Relaxed structures: ZrTa3N4

In ZrTa3N4 at 2 GPa, every Zr atom was replaced by Ti or Hf. Each began in the structure of ZrTa3N4, and the atoms and the lattice relaxed at 2 GPa within its symmetry.

TiTa3N4 (R-3m), at 2 GPa, relaxed in PBE (Quantum ESPRESSO):
{"group": "R-3m", "cell": {"a": 3.075, "c": 30.56}, "sites": [["N", "6c", 0, 0, 0.1242], ["N", "6c", 0, 0, 0.373], ["Ta", "3b", 0, 0, 0.5], ["Ta", "6c", 0, 0, 0.252], ["Ti", "3a", 0, 0, 0]]}

HfTa3N4 (R-3m), at 2 GPa, relaxed in PBE (Quantum ESPRESSO):
{"group": "R-3m", "cell": {"a": 3.141, "c": 30.64}, "sites": [["Hf", "3a", 0, 0, 0], ["N", "6c", 0, 0, 0.1262], ["N", "6c", 0, 0, 0.3764], ["Ta", "3b", 0, 0, 0.5], ["Ta", "6c", 0, 0, 0.2489]]}
